Trigonal BaSrHf2Ag4Bi4 from first principles

BaSrHf2Ag4Bi4 was derived from SrHfPt2Bi2 (R3m; itself made from DyPtBi by substitution) by replacing 50% of the Sr by Ba in an ordered pattern, then replacing Pt by Ag.

How was it computed?
We optimised the atoms and lattice with plane-wave PBEsol in VASP, keeping the symmetry. For comparison we relaxed it with the machine-learned potential PET-OMat-S.

Computing times, on virtual CPUs of a shared server
Method | k-points | One run
PBEsol (VASP) | 5×5×5 | 2.9 min on 4 CPUs
PET-OMat-S | n/a | under 1 s on 1 CPU
One run is the wall time to compute the 12-atom cell from scratch, at fixed geometry with those k-points, plus any analysis of its bands, orbitals and charges, which differs between methods.

The density of states is a broadened average over interpolated bands, and can be 20% or more from the value at the Fermi level itself. In a related crystal, the density of states within 0.4 eV of E_F still moved on a denser k-mesh.

Where are the atoms?
{"space_group": "R3m (No. 160, hexagonal axes)", "abc_angstrom": [4.66, 4.66, 53.496], "angles": [90, 90, 120], "sites": [["Ba", "3a", 0, 0, 0.3709], ["Sr", "3a", 0, 0, 0.8716], ["Hf", "3a", 0, 0, 0.1269], ["Hf", "3a", 0, 0, 0.6236], ["Ag", "3a", 0, 0, 0.3057], ["Ag", "3a", 0, 0, 0.8098], ["Ag", "3a", 0, 0, 0.0743], ["Ag", "3a", 0, 0, 0.5707], ["Bi", "3a", 0, 0, 0.9918], ["Bi", "3a", 0, 0, 0.4959], ["Bi", "3a", 0, 0, 0.2524], ["Bi", "3a", 0, 0, 0.7566]]}

What does the calculation predict?
Property | Method and value
Formation energy (eV/atom) | PBEsol gives −0.130, PET-OMat-S gives −0.097
Volume per atom (Å³) | PBEsol gives 27.94, PET-OMat-S gives 29.84
Density of states within 0.4 eV of E_F (states/eV per atom) | PBEsol gives 0.55

It has no band gap in PBEsol.

What is known of its stability?
At 0 K, PET-OMat-S finds a vibration that is very soft or unstable.